Relaxed structures: HfZr2Se6

Sheets with different numbers of (0001) layers were taken from layered HfZr2Se6, stacked as in the bulk. Each sheet stands free in vacuum, and its atoms and in-plane lattice relaxed.

HfZr2Se6 (P-31m), relaxed in PBE+D3(BJ) (GPAW):
{"group": "P-31m", "cell": {"a": 6.455, "c": 6.043}, "sites": [["Hf", "1a", 0, 0, 0], ["Se", "6k", 0, 0.3315, 0.2638], ["Zr", "2c", "1/3", "2/3", 0]]}

A sheet of HfZr2Se6 (P-31m), 1 layer, relaxed in PBE+D3(BJ) (GPAW):
9
Lattice="6.4832 0 0 -3.2416 5.6146 0 0 0 16.1884" pbc="T T F"
Se 4.334 0 6.503
Se 1.074 1.861 6.503
Se -2.167 3.754 6.503
Hf 0 0 8.094
Zr 3.242 1.872 8.094
Zr 0 3.743 8.094
Se 2.149 0 9.686
Se -1.074 1.861 9.686
Se 2.167 3.754 9.686

A sheet of HfZr2Se6 (P-31m), 2 layers, relaxed in PBE+D3(BJ) (GPAW):
18
Lattice="6.4686 0 0 -3.2343 5.602 0 0 0 22.241" pbc="T T F"
Se 4.324 0 6.49
Se 1.072 1.858 6.49
Se -2.162 3.744 6.49
Hf 0 0 8.081
Zr 3.234 1.867 8.088
Zr 0 3.735 8.088
Se 2.143 0 9.677
Se -1.072 1.856 9.677
Se 2.163 3.746 9.677
Se 4.325 0 12.564
Se 1.072 1.856 12.564
Se -2.163 3.746 12.564
Hf 0 0 14.16
Zr 3.234 1.867 14.153
Zr 0 3.735 14.153
Se 2.145 0 15.751
Se -1.072 1.858 15.751
Se 2.162 3.744 15.751
